Relaxed structures: TiSi3O8

One point defect at a time was put into TiSi3O8: O vacancy (site 2 of 4); O vacancy (site 4 of 4); Si vacancy (site 1 of 3). The perfect cell has 36 atoms. Its lattice was held, and the atoms relaxed.

A neutral O vacancy (site 2 of 4) in TiSi3O8 (Pmmm), 36-atom cell, relaxed in r2SCAN (VASP):
{"group": "Pmm2", "cell": {"a": 6.098, "b": 8.187, "c": 6.125}, "sites": [["O", "1b", 0, 0.5, 0.1948], ["O", "1b", 0, 0.5, 0.8061], ["O", "1d", 0.5, 0.5, 0.3297], ["O", "2e", 0.1912, 0, 0.4999], ["O", "2e", 0.2853, 0, 0.0021], ["O", "2g", 0, 0.1663, 0.8069], ["O", "2g", 0, 0.1684, 0.1953], ["O", "2h", 0.5, 0.1646, 0.682], ["O", "2h", 0.5, 0.167, 0.3176], ["O", "4i", 0.1921, 0.3342, 0.5038], ["O", "4i", 0.2868, 0.3351, 0.9944], ["Si", "1a", 0, 0, 0.0019], ["Si", "1b", 0, 0.5, 0.5021], ["Si", "1c", 0.5, 0, 0.499], ["Si", "2g", 0, 0.1662, 0.5032], ["Si", "2g", 0, 0.3337, 0.0004], ["Si", "2h", 0.5, 0.331, 0.4989], ["Ti", "1d", 0.5, 0.5, 0.9795], ["Ti", "2h", 0.5, 0.1663, 0.9994]]}

A neutral O vacancy (site 2 of 4) in TiSi3O8 (Pmmm), 36-atom cell, relaxed in PBEsol (VASP):
{"group": "Pmm2", "cell": {"a": 6.112, "b": 8.193, "c": 6.133}, "sites": [["O", "1b", 0, 0.5, 0.195], ["O", "1b", 0, 0.5, 0.8053], ["O", "1d", 0.5, 0.5, 0.3295], ["O", "2e", 0.1916, 0, 0.4991], ["O", "2e", 0.2854, 0, 0.0016], ["O", "2g", 0, 0.1662, 0.8059], ["O", "2g", 0, 0.1687, 0.1952], ["O", "2h", 0.5, 0.1642, 0.6822], ["O", "2h", 0.5, 0.1671, 0.3163], ["O", "4i", 0.1928, 0.3343, 0.5037], ["O", "4i", 0.2869, 0.3353, 0.9937], ["Si", "1a", 0, 0, 0.0014], ["Si", "1b", 0, 0.5, 0.5021], ["Si", "1c", 0.5, 0, 0.4976], ["Si", "2g", 0, 0.166, 0.5026], ["Si", "2g", 0, 0.3336, 0.9995], ["Si", "2h", 0.5, 0.3294, 0.4997], ["Ti", "1d", 0.5, 0.5, 0.9957], ["Ti", "2h", 0.5, 0.166, 0.9983]]}

A neutral O vacancy (site 4 of 4) in TiSi3O8 (Pmmm), 36-atom cell, relaxed in r2SCAN (VASP):
{"group": "Pmm2", "cell": {"a": 6.098, "b": 8.187, "c": 6.125}, "sites": [["O", "1b", 0, 0.5, 0.8177], ["O", "1d", 0.5, 0.5, 0.3229], ["O", "1d", 0.5, 0.5, 0.685], ["O", "2e", 0.1926, 0, 0.493], ["O", "2e", 0.282, 0, 0.9949], ["O", "2g", 0, 0.1624, 0.1906], ["O", "2g", 0, 0.1628, 0.7905], ["O", "2h", 0.5, 0.1686, 0.3215], ["O", "2h", 0.5, 0.1713, 0.683], ["O", "4i", 0.1863, 0.3392, 0.4941], ["O", "4i", 0.2646, 0.3402, 0.0201], ["Si", "1a", 0, 0, 0.9976], ["Si", "1b", 0, 0.5, 0.5456], ["Si", "1c", 0.5, 0, 0.5017], ["Si", "2g", 0, 0.1656, 0.4833], ["Si", "2g", 0, 0.3122, 0.976], ["Si", "2h", 0.5, 0.3351, 0.5001], ["Ti", "1d", 0.5, 0.5, 0.0046], ["Ti", "2h", 0.5, 0.1717, 0.0043]]}

A neutral Si vacancy (site 1 of 3) in TiSi3O8 (Pmmm), 36-atom cell, spin-polarized, relaxed in r2SCAN (VASP):
{"group": "Pmmm", "cell": {"a": 6.098, "b": 6.125, "c": 8.187}, "sites": [["O", "2i", 0.2918, 0, 0], ["O", "2k", 0.1903, 0.5, 0], ["O", "2n", 0, 0.1978, 0.5], ["O", "2p", 0.5, 0.319, 0.5], ["O", "4u", 0, 0.2156, 0.1884], ["O", "4v", 0.5, 0.3196, 0.1679], ["O", "4w", 0.2837, 0, 0.3359], ["O", "4x", 0.1933, 0.5, 0.3358], ["Si", "1f", 0.5, 0.5, 0], ["Si", "1g", 0, 0.5, 0.5], ["Si", "2q", 0, 0, 0.3281], ["Si", "2r", 0, 0.5, 0.1658], ["Si", "2t", 0.5, 0.5, 0.3331], ["Ti", "1d", 0.5, 0, 0.5], ["Ti", "2s", 0.5, 0, 0.159]]}

A neutral Si vacancy (site 1 of 3) in TiSi3O8 (Pmmm), 36-atom cell, spin-polarized, relaxed in PBEsol (VASP):
{"group": "Pmmm", "cell": {"a": 6.112, "b": 6.133, "c": 8.193}, "sites": [["O", "2i", 0.2935, 0, 0], ["O", "2k", 0.1912, 0.5, 0], ["O", "2n", 0, 0.1969, 0.5], ["O", "2p", 0.5, 0.3178, 0.5], ["O", "4u", 0, 0.2148, 0.1866], ["O", "4v", 0.5, 0.3187, 0.1679], ["O", "4w", 0.2843, 0, 0.336], ["O", "4x", 0.1945, 0.5, 0.3365], ["Si", "1f", 0.5, 0.5, 0], ["Si", "1g", 0, 0.5, 0.5], ["Si", "2q", 0, 0, 0.3262], ["Si", "2r", 0, 0.5, 0.1668], ["Si", "2t", 0.5, 0.5, 0.3332], ["Ti", "1d", 0.5, 0, 0.5], ["Ti", "2s", 0.5, 0, 0.1583]]}
